Relaxed structures: HfSeHBr

Sheets with different numbers of (0001) layers were taken from layered HfSeHBr, stacked as in the bulk. Indices refer to the conventional cell of the ordered crystal (R3m). Each sheet stands free in vacuum, and its atoms and in-plane lattice relaxed.

HfSeHBr (R3m), relaxed in r2SCAN+D3(BJ):
{"group": "R3m", "cell": {"a": 3.56, "c": 20.461}, "sites": [["Br", "3a", 0, 0, 0.7603], ["H", "3a", 0, 0, 0.3382], ["Hf", "3a", 0, 0, 0.9997], ["Se", "3a", 0, 0, 0.5833]]}

HfSeHBr (R3m), relaxed in rVV10:
{"group": "R3m", "cell": {"a": 3.608, "c": 20.494}, "sites": [["Br", "3a", 0, 0, 0.2382], ["H", "3a", 0, 0, 0.6618], ["Hf", "3a", 0, 0, 0.0004], ["Se", "3a", 0, 0, 0.4182]]}

A sheet of HfSeHBr (R3m), 1 layer, relaxed in r2SCAN+D3(BJ):
4
Lattice="3.565 0 0 -1.7825 3.0874 0 0 0 16.6898" pbc="T T F"
Br 0 0 6.521
H 1.782 1.029 8.345
Hf 0 2.058 8.471
Se 0 0 10.161

A sheet of HfSeHBr (R3m), 1 layer, relaxed in rVV10:
4
Lattice="3.6073 0 0 -1.8037 3.124 0 0 0 16.6898" pbc="T T F"
Br 0 0 6.487
H 1.804 1.041 8.343
Hf 0 2.083 8.473
Se 0 0 10.195

A sheet of HfSeHBr (R3m), 2 layers, relaxed in r2SCAN+D3(BJ):
8
Lattice="3.5631 0 0 -1.7816 3.0857 0 0 0 23.521" pbc="T T F"
Br 0 0 6.487
H 1.782 1.029 8.313
Hf 0 2.057 8.438
Se 0 0 10.127
Br 0 2.057 13.387
H 0 0 15.208
Hf 1.782 1.029 15.335
Se 0 2.057 17.025

A sheet of HfSeHBr (R3m), 2 layers, relaxed in rVV10:
8
Lattice="3.6078 0 0 -1.8039 3.1244 0 0 0 23.521" pbc="T T F"
Br 0 0 6.457
H 1.804 1.041 8.314
Hf 0 2.083 8.441
Se 0 0 10.165
Br 0 2.083 13.349
H 0 0 15.204
Hf 1.804 1.041 15.334
Se 0 2.083 17.056

A sheet of HfSeHBr (R3m), 3 layers, relaxed in r2SCAN+D3(BJ):
12
Lattice="3.5624 0 0 -1.7812 3.0852 0 0 0 30.3522" pbc="T T F"
Br 0 0 6.465
H 1.781 1.028 8.29
Hf 0 2.057 8.415
Se 0 0 10.105
Br 0 2.057 13.355
H 0 0 15.176
Hf 1.781 1.028 15.301
Se 0 2.057 16.99
Br 1.781 1.028 20.241
H 0 2.057 22.062
Hf 0 0 22.188
Se 1.781 1.028 23.879

A sheet of HfSeHBr (R3m), 3 layers, relaxed in rVV10:
12
Lattice="3.6082 0 0 -1.8041 3.1248 0 0 0 30.3522" pbc="T T F"
Br 0 0 6.432
H 1.804 1.042 8.289
Hf 0 2.083 8.416
Se 0 0 10.14
Br 0 2.083 13.32
H 0 0 15.175
Hf 1.804 1.042 15.302
Se 0 2.083 17.026
Br 1.804 1.042 20.206
H 0 2.083 22.061
Hf 0 0 22.189
Se 1.804 1.042 23.912
